Relaxed structures: Hf4BC3

One point defect at a time was put into Hf4BC3: Hf vacancy (next to 6 C); Hf vacancy (next to 2 B and 4 C). The perfect cell has 32 atoms. Its lattice was held, and the atoms relaxed.

A neutral Hf vacancy (next to 6 C) in Hf4BC3 (Pm-3m), 32-atom cell, relaxed in PBEsol (VASP):
{"group": "Im-3m", "cell": {"a": 9.291}, "sites": [["B", "8c", 0.25, 0.25, 0.25], ["C", "12d", 0, 0.25, 0.5], ["C", "12e", 0, 0, 0.2608], ["Hf", "6b", 0, 0, 0.5], ["Hf", "24h", 0, 0.2483, 0.2483]]}

A neutral Hf vacancy (next to 2 B and 4 C) in Hf4BC3 (Pm-3m), 32-atom cell, relaxed in r2SCAN (VASP):
{"group": "I4/mmm", "cell": {"a": 9.351, "c": 9.351}, "sites": [["B", "4d", 0, 0.5, 0.25], ["B", "4e", 0, 0, 0.253], ["C", "8f", 0.25, 0.25, 0.25], ["C", "8i", 0, 0.2635, 0], ["C", "8j", 0, 0.2497, 0.5], ["Hf", "2b", 0, 0, 0.5], ["Hf", "4c", 0, 0.5, 0], ["Hf", "8h", 0.2491, 0.2491, 0], ["Hf", "16n", 0, 0.2489, 0.2462]]}

A neutral Hf vacancy (next to 2 B and 4 C) in Hf4BC3 (Pm-3m), 32-atom cell, relaxed in PBEsol (VASP):
{"group": "I4/mmm", "cell": {"a": 9.291, "c": 9.291}, "sites": [["B", "4d", 0, 0.5, 0.25], ["B", "4e", 0, 0, 0.2502], ["C", "8f", 0.25, 0.25, 0.25], ["C", "8i", 0, 0.2621, 0], ["C", "8j", 0, 0.2496, 0.5], ["Hf", "2b", 0, 0, 0.5], ["Hf", "4c", 0, 0.5, 0], ["Hf", "8h", 0.2489, 0.2489, 0], ["Hf", "16n", 0, 0.2491, 0.2466]]}
